Relaxed structures: ScGaAlN3

In ScGaAlN3, every Sc atom was replaced by Y or In. Each began in the structure of ScGaAlN3, and the atoms and the lattice relaxed within its symmetry.

ScGaAlN3 (P63mc), relaxed in PBEsol:
{"group": "P6_3mc", "cell": {"a": 3.254, "c": 15.685}, "sites": [["Al", "2b", "1/3", "2/3", 0.3369], ["Ga", "2b", "1/3", "2/3", 0.9962], ["N", "2b", "1/3", "2/3", 0.1203], ["N", "2b", "1/3", "2/3", 0.4584], ["N", "2b", "1/3", "2/3", 0.8021], ["Sc", "2b", "1/3", "2/3", 0.6661]]}

YGaAlN3 (P63mc), relaxed in PBEsol:
{"group": "P6_3mc", "cell": {"a": 3.332, "c": 16.352}, "sites": [["Al", "2b", "1/3", "2/3", 0.3424], ["Ga", "2b", "1/3", "2/3", 0.9927], ["N", "2b", "1/3", "2/3", 0.111], ["N", "2b", "1/3", "2/3", 0.4584], ["N", "2b", "1/3", "2/3", 0.8089], ["Y", "2b", "1/3", "2/3", 0.6666]]}

InGaAlN3 (P63mc), relaxed in PBEsol:
{"group": "P6_3mc", "cell": {"a": 3.266, "c": 16.086}, "sites": [["Al", "2b", "1/3", "2/3", 0.3391], ["Ga", "2b", "1/3", "2/3", 0.9952], ["In", "2b", "1/3", "2/3", 0.6694], ["N", "2b", "1/3", "2/3", 0.1148], ["N", "2b", "1/3", "2/3", 0.4566], ["N", "2b", "1/3", "2/3", 0.8049]]}

YGaAlN3 (P63mc), held on the lattice of ScGaAlN3, relaxed in r2SCAN:
{"group": "P6_3mc", "cell": {"a": 3.257, "c": 15.738}, "sites": [["Al", "2b", "1/3", "2/3", 0.3421], ["Ga", "2b", "1/3", "2/3", 0.991], ["N", "2b", "1/3", "2/3", 0.1103], ["N", "2b", "1/3", "2/3", 0.459], ["N", "2b", "1/3", "2/3", 0.8106], ["Y", "2b", "1/3", "2/3", 0.6669]]}

YGaAlN3 (P63mc), held on the lattice of ScGaAlN3, relaxed in PBEsol:
{"group": "P6_3mc", "cell": {"a": 3.254, "c": 15.685}, "sites": [["Al", "2b", "1/3", "2/3", 0.3415], ["Ga", "2b", "1/3", "2/3", 0.991], ["N", "2b", "1/3", "2/3", 0.1109], ["N", "2b", "1/3", "2/3", 0.4592], ["N", "2b", "1/3", "2/3", 0.8103], ["Y", "2b", "1/3", "2/3", 0.6671]]}
